Relaxed structures: AlCu

One point defect at a time was put into AlCu: Al vacancy; Cu-on-Al antisite; Cu vacancy. The perfect cell has 32 atoms. Its lattice was held, and the atoms relaxed.

A neutral Al vacancy in AlCu (P4/mmm), 32-atom cell, relaxed in PBEsol (VASP):
{"group": "I4/mmm", "cell": {"a": 7.899, "c": 13.413}, "sites": [["Al", "2a", 0, 0, 0], ["Al", "4c", 0, 0.5, 0], ["Al", "4d", 0, 0.5, 0.25], ["Al", "4e", 0, 0, 0.2573], ["Al", "8f", 0.25, 0.25, 0.25], ["Al", "8h", 0.2463, 0.2463, 0.5], ["Cu", "16n", 0, 0.2465, 0.1269], ["Cu", "16n", 0, 0.25, 0.378]]}

A neutral Cu-on-Al antisite in AlCu (P4/mmm), 32-atom cell, relaxed in PBEsol (VASP):
{"group": "I4/mmm", "cell": {"a": 7.899, "c": 13.413}, "sites": [["Al", "2a", 0, 0, 0], ["Al", "4c", 0, 0.5, 0], ["Al", "4d", 0, 0.5, 0.25], ["Al", "4e", 0, 0, 0.2483], ["Al", "8f", 0.25, 0.25, 0.25], ["Al", "8h", 0.2416, 0.2416, 0.5], ["Cu", "2b", 0, 0, 0.5], ["Cu", "16n", 0, 0.2483, 0.3731], ["Cu", "16n", 0, 0.2512, 0.1228]]}

A neutral Cu vacancy in AlCu (P4/mmm), 32-atom cell, relaxed in PBEsol (VASP):
{"group": "I4/mmm", "cell": {"a": 7.899, "c": 13.413}, "sites": [["Al", "16n", 0, 0.2463, 0.3699], ["Al", "16n", 0, 0.248, 0.117], ["Cu", "2b", 0, 0, 0.5], ["Cu", "4c", 0, 0.5, 0], ["Cu", "4d", 0, 0.5, 0.25], ["Cu", "4e", 0, 0, 0.2354], ["Cu", "8f", 0.25, 0.25, 0.25], ["Cu", "8h", 0.2408, 0.2408, 0.5]]}
